Relaxed structures: Ge7Si3

One point defect at a time was put into Ge7Si3: Ge-on-Si antisite (site 2 of 3); Ge vacancy (site 7 of 7). The perfect cell has 30 atoms. Its lattice was held, and the atoms relaxed.

A neutral Ge-on-Si antisite (site 2 of 3) in Ge7Si3 (R3m), 30-atom cell, relaxed in PBE (GPAW):
30
Lattice="-6.0176 3.4743 0 0 6.9485 0 2.0059 -1.1581 -16.3617" pbc="T T T"
Ge 0 2.319 -13.935
Ge -2.003 5.789 -13.939
Ge -4.014 9.263 -13.935
Ge -4.01 4.633 -13.09
Ge -0.001 4.633 -13.083
Ge -2.006 8.105 -13.09
Ge -4.009 4.634 -10.606
Ge -0.002 4.634 -10.601
Ge -2.006 8.104 -10.606
Ge 0.004 0.003 -9.752
Ge -2.007 3.469 -9.752
Ge -4.015 6.95 -9.752
Si 0.005 0.003 -7.329
Si -2.006 3.469 -7.329
Si -4.016 6.951 -7.329
Ge -2.006 5.79 -6.569
Ge -4.012 2.316 -6.525
Ge 0 2.316 -6.525
Si -4.012 2.316 -4.091
Si 0 2.316 -4.091
Ge -2.006 5.79 -4.09
Ge -2.006 1.198 -3.28
Ge -4.046 4.612 -3.28
Ge 0.034 4.612 -3.279
Si -2.006 1.164 -0.852
Si -4.017 4.629 -0.852
Si 0.004 4.63 -0.852
Ge -2.006 3.477 -0.064
Ge -4.009 6.947 -0.067
Ge -0.003 6.947 -0.064

A neutral Ge vacancy (site 7 of 7) in Ge7Si3 (R3m), 30-atom cell, relaxed in PBE (GPAW):
29
Lattice="-6.0176 3.4743 0 0 6.9485 0 2.0059 -1.1581 -16.3617" pbc="T T T"
Ge -4.003 2.313 -16.334
Ge 0.007 2.31 -16.334
Ge -4.014 2.324 -13.822
Ge -0.008 2.315 -13.822
Ge -0.349 4.834 -13.271
Ge -3.689 4.831 -13.243
Ge -2.017 7.728 -13.243
Ge -3.997 4.646 -10.713
Ge -0.025 4.647 -10.731
Ge -2.01 8.087 -10.713
Ge -2.008 3.48 -9.788
Ge -0.006 6.947 -9.788
Ge -4.018 6.952 -9.783
Si 0.009 0.004 -7.341
Si -2.005 3.465 -7.341
Si -4.022 6.954 -7.332
Ge -4.012 2.321 -6.507
Ge -0.004 2.314 -6.507
Ge -2.002 5.788 -6.531
Si -4.008 2.319 -4.054
Si -0.001 2.312 -4.054
Si -1.997 5.785 -4.065
Ge -4.007 4.648 -3.245
Ge 0.017 4.623 -3.242
Ge -2.017 8.095 -3.245
Si -1.985 1.159 -0.78
Si -4.002 4.613 -0.78
Si -0.002 4.634 -0.772
Ge -3.999 6.941 -0.015
